Relaxed structures: TiAu

In TiAu, every Ti atom was replaced by Mn, Zn, Zr or Hf. Each began in the structure of TiAu, and the atoms and the lattice relaxed within its symmetry.

MnAu (Pm-3m), spin-polarized, not the ground state, relaxed in PBEsol (GPAW):
{"group": "Pm-3m", "cell": {"a": 3.167}, "sites": [["Au", "1a", 0, 0, 0], ["Mn", "1b", 0.5, 0.5, 0.5]]}

ZnAu (Pm-3m), relaxed in PBEsol (GPAW):
{"group": "Pm-3m", "cell": {"a": 3.134}, "sites": [["Au", "1a", 0, 0, 0], ["Zn", "1b", 0.5, 0.5, 0.5]]}

ZrAu (Pm-3m), unstable to distortion according to a learned potential, relaxed in PBEsol (GPAW) (doubtful):
{"group": "Pm-3m", "cell": {"a": 3.385}, "sites": [["Au", "1a", 0, 0, 0], ["Zr", "1b", 0.5, 0.5, 0.5]]}

ZrAu (Pm-3m), unstable to distortion according to a learned potential, relaxed in LDA (VASP):
{"group": "Pm-3m", "cell": {"a": 3.361}, "sites": [["Au", "1a", 0, 0, 0], ["Zr", "1b", 0.5, 0.5, 0.5]]}

ZrAu (Pm-3m), unstable to distortion according to a learned potential, relaxed in r2SCAN (VASP):
{"group": "Pm-3m", "cell": {"a": 3.414}, "sites": [["Au", "1a", 0, 0, 0], ["Zr", "1b", 0.5, 0.5, 0.5]]}

HfAu (Pm-3m), unstable to distortion according to a learned potential, relaxed in PBEsol (GPAW):
{"group": "Pm-3m", "cell": {"a": 3.364}, "sites": [["Au", "1a", 0, 0, 0], ["Hf", "1b", 0.5, 0.5, 0.5]]}

HfAu (Pm-3m), unstable to distortion according to a learned potential, relaxed in LDA (VASP):
{"group": "Pm-3m", "cell": {"a": 3.329}, "sites": [["Au", "1a", 0, 0, 0], ["Hf", "1b", 0.5, 0.5, 0.5]]}

HfAu (Pm-3m), unstable to distortion according to a learned potential, relaxed in r2SCAN (VASP):
{"group": "Pm-3m", "cell": {"a": 3.376}, "sites": [["Au", "1a", 0, 0, 0], ["Hf", "1b", 0.5, 0.5, 0.5]]}

ZrAu (Pm-3m), held on the lattice of TiAu, relaxed in PBEsol (GPAW):
{"group": "Pm-3m", "cell": {"a": 3.229}, "sites": [["Au", "1a", 0, 0, 0], ["Zr", "1b", 0.5, 0.5, 0.5]]}

ZrAu (Pm-3m), held on the lattice of TiAu, relaxed in LDA (VASP):
{"group": "Pm-3m", "cell": {"a": 3.192}, "sites": [["Au", "1a", 0, 0, 0], ["Zr", "1b", 0.5, 0.5, 0.5]]}

ZrAu (Pm-3m), held on the lattice of TiAu, relaxed in r2SCAN (VASP):
{"group": "Pm-3m", "cell": {"a": 3.259}, "sites": [["Au", "1a", 0, 0, 0], ["Zr", "1b", 0.5, 0.5, 0.5]]}
